Computed properties of FeBiO (R-3m)

The starting structure is a calculated one from the Alexandria database (agm001007536).

r2SCAN: meta-GGA DFT (VASP), gave the structure
PBEsol: plane-wave DFT (VASP), relaxed for itself
SevenNet-0: machine-learned potential, relaxed for itself
GAM: plane-wave DFT (VASP), at the r2SCAN geometry

Computing times, on virtual CPUs of a shared Intel Xeon server
Method | k-points | One run
r2SCAN (VASP) | 11×11×11 | 5.5 min on 16 CPUs
PBEsol (VASP) | 11×11×11 | 3.3 min on 4 CPUs
GAM (VASP) | 11×11×11 | 4.8 min on 4 CPUs
HSE06 (VASP) | 6×6×6 | 87 min on 16 CPUs
SevenNet-0 | n/a | under 1 s on 1 CPU
One run is the wall time to compute the 6-atom cell from scratch, at fixed geometry with those k-points, plus any analysis of its bands, orbitals and charges, which differs between methods.

A machine-learned potential finds that this structure, once disturbed, distorts and gains at least 35 meV per atom. r2SCAN tends to overstate a metal's moments. GAM is a nonseparable gradient functional of the Minnesota family, made for molecules, including those with transition metals. The density of states is a broadened average over interpolated bands, and can be 20% or more from the value at the Fermi level itself. The spins were started parallel, and another order may lie lower.

The crystal is trigonal, R-3m (No. 166, hexagonal axes), with a = 3.386 Å, c = 32.505 Å. Its sites are O 6c (0, 0, 0.3634); Fe 6c (0, 0, 0.2972); Bi 6c (0, 0, 0.1178).

At 0 K, SevenNet-0 finds a vibration that is very soft or unstable.

Property | Method and value
Formation energy (eV/atom) | r2SCAN gives −0.673, PBEsol gives −0.511
Spin moment per atom (μB) | r2SCAN gives 1.34, PBEsol gives 1.22, GAM gives 1.35
Volume per atom (Å³) | r2SCAN gives 17.93, PBEsol gives 16.75, SevenNet-0 gives 17.39
Density of states at E_F (states/eV per atom) | r2SCAN gives 0.53, PBEsol gives 0.67, GAM gives 0.61

It has no band gap in r2SCAN. PBEsol+DMFT in the program w2dynamics has no result, as it moved more charge than its fixed density allows.